Relaxed structures: Co2Pt3Ni2

A uniaxial stress strained Co2Pt3Ni2 along [110]. Positive strain is tensile. The atoms and the rest of the lattice relaxed, so that the only stress is the imposed one.

Co2Pt3Ni2 (I4mm), -1.2% uniaxial strain along [110], spin-polarized, relaxed in r2SCAN:
{"group": "Fmm2", "cell": {"a": 3.729, "b": 3.793, "c": 25.407}, "sites": [["Co", "4a", 0, 0, 0.5759], ["Co", "4a", 0, 0, 0.8473], ["Ni", "4a", 0, 0, 0.284], ["Ni", "4a", 0, 0, 0.7214], ["Pt", "4a", 0, 0, 0.0038], ["Pt", "4a", 0, 0, 0.1487], ["Pt", "4a", 0, 0, 0.4189]]}

Co2Pt3Ni2 (I4mm), -1.2% uniaxial strain along [110], spin-polarized, relaxed in PBEsol:
{"group": "Fmm2", "cell": {"a": 3.711, "b": 3.771, "c": 25.078}, "sites": [["Co", "4a", 0, 0, 0.5759], ["Co", "4a", 0, 0, 0.8467], ["Ni", "4a", 0, 0, 0.285], ["Ni", "4a", 0, 0, 0.7214], ["Pt", "4a", 0, 0, 0.0038], ["Pt", "4a", 0, 0, 0.1484], ["Pt", "4a", 0, 0, 0.4188]]}

Co2Pt3Ni2 (I4mm), +1.2% uniaxial strain along [110], spin-polarized, relaxed in r2SCAN (doubtful: the cells may be in different spin or electronic states, so their differences needn't come from the stated change):
{"group": "Fmm2", "cell": {"a": 3.784, "b": 3.819, "c": 24.925}, "sites": [["Co", "4a", 0, 0, 0.1545], ["Co", "4a", 0, 0, 0.424], ["Ni", "4a", 0, 0, 0.2773], ["Ni", "4a", 0, 0, 0.7147], ["Pt", "4a", 0, 0, 0.5824], ["Pt", "4a", 0, 0, 0.8504], ["Pt", "4a", 0, 0, 0.9966]]}

Co2Pt3Ni2 (I4mm), +1.2% uniaxial strain along [110], spin-polarized, relaxed in PBEsol:
{"group": "Fmm2", "cell": {"a": 3.743, "b": 3.801, "c": 24.812}, "sites": [["Co", "4a", 0, 0, 0.1537], ["Co", "4a", 0, 0, 0.424], ["Ni", "4a", 0, 0, 0.2782], ["Ni", "4a", 0, 0, 0.7149], ["Pt", "4a", 0, 0, 0.5815], ["Pt", "4a", 0, 0, 0.8514], ["Pt", "4a", 0, 0, 0.9962]]}

Co2Pt3Ni2 (I4mm), +1.2% uniaxial strain along [110], spin-polarized, relaxed in HSE06:
{"group": "Fmm2", "cell": {"a": 3.933, "b": 3.95, "c": 24.341}, "sites": [["Co", "4a", 0, 0, 0.1532], ["Co", "4a", 0, 0, 0.4245], ["Ni", "4a", 0, 0, 0.2776], ["Ni", "4a", 0, 0, 0.7142], ["Pt", "4a", 0, 0, 0.583], ["Pt", "4a", 0, 0, 0.849], ["Pt", "4a", 0, 0, 0.9986]]}

Co2Pt3Ni2 (I4mm), +2.4% uniaxial strain along [110], spin-polarized, relaxed in r2SCAN (doubtful: the cells may be in different spin or electronic states, so their differences needn't come from the stated change):
{"group": "Fmm2", "cell": {"a": 3.773, "b": 3.865, "c": 24.774}, "sites": [["Co", "4a", 0, 0, 0.1548], ["Co", "4a", 0, 0, 0.4239], ["Ni", "4a", 0, 0, 0.2771], ["Ni", "4a", 0, 0, 0.7147], ["Pt", "4a", 0, 0, 0.5826], ["Pt", "4a", 0, 0, 0.8502], ["Pt", "4a", 0, 0, 0.9967]]}

Co2Pt3Ni2 (I4mm), +2.4% uniaxial strain along [110], spin-polarized, relaxed in PBEsol:
{"group": "Fmm2", "cell": {"a": 3.731, "b": 3.846, "c": 24.684}, "sites": [["Co", "4a", 0, 0, 0.1539], ["Co", "4a", 0, 0, 0.424], ["Ni", "4a", 0, 0, 0.2781], ["Ni", "4a", 0, 0, 0.7149], ["Pt", "4a", 0, 0, 0.5816], ["Pt", "4a", 0, 0, 0.8512], ["Pt", "4a", 0, 0, 0.9963]]}

Co2Pt3Ni2 (I4mm), +2.4% uniaxial strain along [110], other dimensions held, spin-polarized, relaxed in r2SCAN (doubtful: the cells may be in different spin or electronic states, so their differences needn't come from the stated change):
{"group": "Fmm2", "cell": {"a": 3.774, "b": 3.865, "c": 25.297}, "sites": [["Co", "4a", 0, 0, 0.1538], ["Co", "4a", 0, 0, 0.4242], ["Ni", "4a", 0, 0, 0.2779], ["Ni", "4a", 0, 0, 0.7147], ["Pt", "4a", 0, 0, 0.5821], ["Pt", "4a", 0, 0, 0.8508], ["Pt", "4a", 0, 0, 0.9965]]}

Co2Pt3Ni2 (I4mm), +2.4% uniaxial strain along [110], other dimensions held, spin-polarized, relaxed in PBEsol:
{"group": "Fmm2", "cell": {"a": 3.756, "b": 3.846, "c": 24.943}, "sites": [["Co", "4a", 0, 0, 0.1535], ["Co", "4a", 0, 0, 0.4241], ["Ni", "4a", 0, 0, 0.2784], ["Ni", "4a", 0, 0, 0.7148], ["Pt", "4a", 0, 0, 0.5814], ["Pt", "4a", 0, 0, 0.8515], ["Pt", "4a", 0, 0, 0.9962]]}
